Relaxed structures: NbVW2

In NbVW2, one V atom in 8 was replaced by Ti, Mn or Pb. All runs used one cell of 32 atoms, in which the atoms and the lattice relaxed.

NbVW2 (F-43m), relaxed in r2SCAN:
{"group": "F-43m", "cell": {"a": 6.309}, "sites": [["Nb", "4a", 0, 0, 0], ["V", "4d", 0.25, 0.25, 0.75], ["W", "4b", 0, 0, 0.5], ["W", "4c", 0.25, 0.25, 0.25]]}

NbVW2 (F-43m), relaxed in PBEsol:
{"group": "F-43m", "cell": {"a": 6.27}, "sites": [["Nb", "4a", 0, 0, 0], ["V", "4d", 0.25, 0.25, 0.75], ["W", "4b", 0, 0, 0.5], ["W", "4c", 0.25, 0.25, 0.25]]}

NbVW2 (F-43m), relaxed in HSE06:
{"group": "F-43m", "cell": {"a": 6.289}, "sites": [["Nb", "4a", 0, 0, 0], ["V", "4d", 0.25, 0.25, 0.75], ["W", "4b", 0, 0, 0.5], ["W", "4c", 0.25, 0.25, 0.25]]}

NbVW2 (F-43m), relaxed in HISS:
{"group": "F-43m", "cell": {"a": 6.279}, "sites": [["Nb", "4a", 0, 0, 0], ["V", "4d", 0.25, 0.25, 0.75], ["W", "4b", 0, 0, 0.5], ["W", "4c", 0.25, 0.25, 0.25]]}

Ti substituting for V in NbVW2 (F-43m), 1 in 8, relaxed in r2SCAN:
{"group": "F-43m", "cell": {"a": 12.64}, "sites": [["Nb", "16e", 0.1237, 0.1237, 0.6237], ["Nb", "16e", 0.1254, 0.1254, 0.1254], ["Ti", "4d", 0.25, 0.25, 0.75], ["V", "4c", 0.25, 0.25, 0.25], ["V", "24f", 0, 0, 0.2499], ["W", "4a", 0, 0, 0], ["W", "4b", 0, 0, 0.5], ["W", "16e", 0.1236, 0.1236, 0.8764], ["W", "16e", 0.1253, 0.1253, 0.3747], ["W", "24g", 0.0005, 0.25, 0.75]]}

Ti substituting for V in NbVW2 (F-43m), 1 in 8, relaxed in PBEsol:
{"group": "F-43m", "cell": {"a": 12.56}, "sites": [["Nb", "16e", 0.1239, 0.1239, 0.6239], ["Nb", "16e", 0.1254, 0.1254, 0.1254], ["Ti", "4d", 0.25, 0.25, 0.75], ["V", "4c", 0.25, 0.25, 0.25], ["V", "24f", 0, 0, 0.25], ["W", "4a", 0, 0, 0], ["W", "4b", 0, 0, 0.5], ["W", "16e", 0.1238, 0.1238, 0.8762], ["W", "16e", 0.1253, 0.1253, 0.3747], ["W", "24g", 0.0003, 0.25, 0.75]]}

Ti substituting for V in NbVW2 (F-43m), 1 in 8, relaxed in HSE06:
{"group": "F-43m", "cell": {"a": 12.602}, "sites": [["Nb", "16e", 0.1234, 0.1234, 0.6234], ["Nb", "16e", 0.1256, 0.1256, 0.1256], ["Ti", "4d", 0.25, 0.25, 0.75], ["V", "4c", 0.25, 0.25, 0.25], ["V", "24f", 0, 0, 0.2498], ["W", "4a", 0, 0, 0], ["W", "4b", 0, 0, 0.5], ["W", "16e", 0.1233, 0.1233, 0.8767], ["W", "16e", 0.1253, 0.1253, 0.3747], ["W", "24g", 0.0011, 0.25, 0.75]]}

Ti substituting for V in NbVW2 (F-43m), 1 in 8, relaxed in HISS:
{"group": "F-43m", "cell": {"a": 12.586}, "sites": [["Nb", "16e", 0.1232, 0.1232, 0.6232], ["Nb", "16e", 0.1256, 0.1256, 0.1256], ["Ti", "4d", 0.25, 0.25, 0.75], ["V", "4c", 0.25, 0.25, 0.25], ["V", "24f", 0, 0, 0.2499], ["W", "4a", 0, 0, 0], ["W", "4b", 0, 0, 0.5], ["W", "16e", 0.1231, 0.1231, 0.8769], ["W", "16e", 0.1253, 0.1253, 0.3747], ["W", "24g", 0.0016, 0.25, 0.75]]}

Mn substituting for V in NbVW2 (F-43m), 1 in 8, relaxed in r2SCAN:
{"group": "F-43m", "cell": {"a": 12.597}, "sites": [["Mn", "4d", 0.25, 0.25, 0.75], ["Nb", "16e", 0.1247, 0.1247, 0.1247], ["Nb", "16e", 0.1262, 0.1262, 0.6262], ["V", "4c", 0.25, 0.25, 0.25], ["V", "24f", 0, 0, 0.25], ["W", "4a", 0, 0, 0], ["W", "4b", 0, 0, 0.5], ["W", "16e", 0.1246, 0.1246, 0.3754], ["W", "16e", 0.1258, 0.1258, 0.8742], ["W", "24g", 0, 0.25, 0.75]]}

Mn substituting for V in NbVW2 (F-43m), 1 in 8, relaxed in PBEsol:
{"group": "F-43m", "cell": {"a": 12.521}, "sites": [["Mn", "4d", 0.25, 0.25, 0.75], ["Nb", "16e", 0.1247, 0.1247, 0.1247], ["Nb", "16e", 0.1261, 0.1261, 0.6261], ["V", "4c", 0.25, 0.25, 0.25], ["V", "24f", 0, 0, 0.2499], ["W", "4a", 0, 0, 0], ["W", "4b", 0, 0, 0.5], ["W", "16e", 0.1246, 0.1246, 0.3754], ["W", "16e", 0.1256, 0.1256, 0.8744], ["W", "24g", 0.0001, 0.25, 0.75]]}

Mn substituting for V in NbVW2 (F-43m), 1 in 8, relaxed in HSE06:
{"group": "F-43m", "cell": {"a": 12.559}, "sites": [["Mn", "4d", 0.25, 0.25, 0.75], ["Nb", "16e", 0.1247, 0.1247, 0.1247], ["Nb", "16e", 0.1265, 0.1265, 0.6265], ["V", "4c", 0.25, 0.25, 0.25], ["V", "24f", 0, 0, 0.25], ["W", "4a", 0, 0, 0], ["W", "4b", 0, 0, 0.5], ["W", "16e", 0.1245, 0.1245, 0.3755], ["W", "16e", 0.1259, 0.1259, 0.8741], ["W", "24g", 0.0001, 0.25, 0.25]]}

Mn substituting for V in NbVW2 (F-43m), 1 in 8, relaxed in HISS:
{"group": "F-43m", "cell": {"a": 12.541}, "sites": [["Mn", "4d", 0.25, 0.25, 0.75], ["Nb", "16e", 0.1248, 0.1248, 0.1248], ["Nb", "16e", 0.1265, 0.1265, 0.6265], ["V", "4c", 0.25, 0.25, 0.25], ["V", "24f", 0, 0, 0.25], ["W", "4a", 0, 0, 0], ["W", "4b", 0, 0, 0.5], ["W", "16e", 0.1244, 0.1244, 0.3756], ["W", "16e", 0.1259, 0.1259, 0.8741], ["W", "24g", 0.0002, 0.25, 0.25]]}

Pb substituting for V in NbVW2 (F-43m), 1 in 8, relaxed in r2SCAN:
{"group": "F-43m", "cell": {"a": 12.698}, "sites": [["Nb", "16e", 0.1214, 0.1214, 0.6214], ["Nb", "16e", 0.1257, 0.1257, 0.1257], ["Pb", "4d", 0.25, 0.25, 0.75], ["V", "4c", 0.25, 0.25, 0.25], ["V", "24f", 0, 0, 0.2494], ["W", "4a", 0, 0, 0], ["W", "4b", 0, 0, 0.5], ["W", "16e", 0.1212, 0.1212, 0.8788], ["W", "16e", 0.1251, 0.1251, 0.3749], ["W", "24g", 0.0006, 0.25, 0.25]]}

Pb substituting for V in NbVW2 (F-43m), 1 in 8, relaxed in PBEsol:
{"group": "F-43m", "cell": {"a": 12.619}, "sites": [["Nb", "16e", 0.1213, 0.1213, 0.6213], ["Nb", "16e", 0.1256, 0.1256, 0.1256], ["Pb", "4d", 0.25, 0.25, 0.75], ["V", "4c", 0.25, 0.25, 0.25], ["V", "24f", 0, 0, 0.2494], ["W", "4a", 0, 0, 0], ["W", "4b", 0, 0, 0.5], ["W", "16e", 0.1211, 0.1211, 0.8789], ["W", "16e", 0.1251, 0.1251, 0.3749], ["W", "24g", 0.0008, 0.25, 0.25]]}

Pb substituting for V in NbVW2 (F-43m), 1 in 8, relaxed in HSE06:
{"group": "F-43m", "cell": {"a": 12.658}, "sites": [["Nb", "16e", 0.1213, 0.1213, 0.6213], ["Nb", "16e", 0.1258, 0.1258, 0.1258], ["Pb", "4d", 0.25, 0.25, 0.75], ["V", "4c", 0.25, 0.25, 0.25], ["V", "24f", 0, 0, 0.2492], ["W", "4a", 0, 0, 0], ["W", "4b", 0, 0, 0.5], ["W", "16e", 0.1211, 0.1211, 0.8789], ["W", "16e", 0.1251, 0.1251, 0.3749], ["W", "24g", 0.0002, 0.25, 0.25]]}

Pb substituting for V in NbVW2 (F-43m), 1 in 8, relaxed in HISS:
{"group": "F-43m", "cell": {"a": 12.637}, "sites": [["Nb", "16e", 0.1215, 0.1215, 0.6215], ["Nb", "16e", 0.1258, 0.1258, 0.1258], ["Pb", "4d", 0.25, 0.25, 0.75], ["V", "4c", 0.25, 0.25, 0.25], ["V", "24f", 0, 0, 0.2494], ["W", "4a", 0, 0, 0], ["W", "4b", 0, 0, 0.5], ["W", "16e", 0.1212, 0.1212, 0.8788], ["W", "16e", 0.1251, 0.1251, 0.3749], ["W", "24g", 0.0002, 0.25, 0.75]]}
